HfZrCuAgSn4 (Pmm2)

HfZrCuAgSn4 was derived from HfZrCu2Sn4 (P4mm) by making a 1 + 1 superlattice of Cu and Ag (100) planes.

Structure relaxed by r2SCAN in the program VASP. Relaxed separately: PBEsol (GPAW) and the machine-learned potential PET-OMat-S.

Computing times, on virtual CPUs of a shared Intel Xeon server
Method | k-points | One run
r2SCAN (VASP) | 10×10×4 | not given
r2SCAN (GPAW) | 10×10×4 | 4.9 min on 8 CPUs
PBEsol (GPAW) | 10×10×4 | 2.2 min on 8 CPUs
MVS (VASP) | 10×10×4 | not given
TPSS (VASP) | 10×10×4 | not given
PET-OMat-S | n/a | under 1 s on 1 CPU
One run is the wall time to compute the 8-atom cell from scratch, at fixed geometry with those k-points, plus any analysis of its bands, orbitals and charges, which differs between methods.

The density of states is a broadened average over interpolated bands, and can be 20% or more from the value at the Fermi level itself. The k-mesh alone can make changes of about 3% in the density of states, so its trend here is hardly resolved.

Formation energy (eV/atom): r2SCAN gives −0.228, PBEsol gives −0.320, PET-OMat-S gives −0.239
Volume per atom (Å³): r2SCAN gives 20.68, PBEsol gives 20.08, PET-OMat-S gives 21.03
Bulk modulus (GPa): PET-OMat-S gives 88
Density of states within 0.4 eV of E_F (states/eV per atom): r2SCAN gives 0.41, PBEsol gives 0.43

It has no band gap in r2SCAN, and the states at the Fermi level are mainly Sn p, Zr d and Hf d.

At 0 K, PET-OMat-S finds no imaginary vibration in a supercell of 32 atoms.

data_HfZrCuAgSn4
_symmetry_space_group_name_H-M 'Pmm2'
_symmetry_Int_Tables_number 25
_cell_length_a 4.153
_cell_length_b 4.162
_cell_length_c 9.572
_cell_angle_alpha 90
_cell_angle_beta 90
_cell_angle_gamma 90
loop_
_atom_site_label
_atom_site_fract_x
_atom_site_fract_y
_atom_site_fract_z
Ag1 0 0.5 0.2453
Cu1 0.5 0 0.2431
Zr1 0.5 0.5 0.5072
Sn1 0 0 0.4326
Sn2 0.5 0.5 0.0579
Sn3 0 0.5 0.7494
Sn4 0.5 0 0.7493
Hf1 0 0 0.9898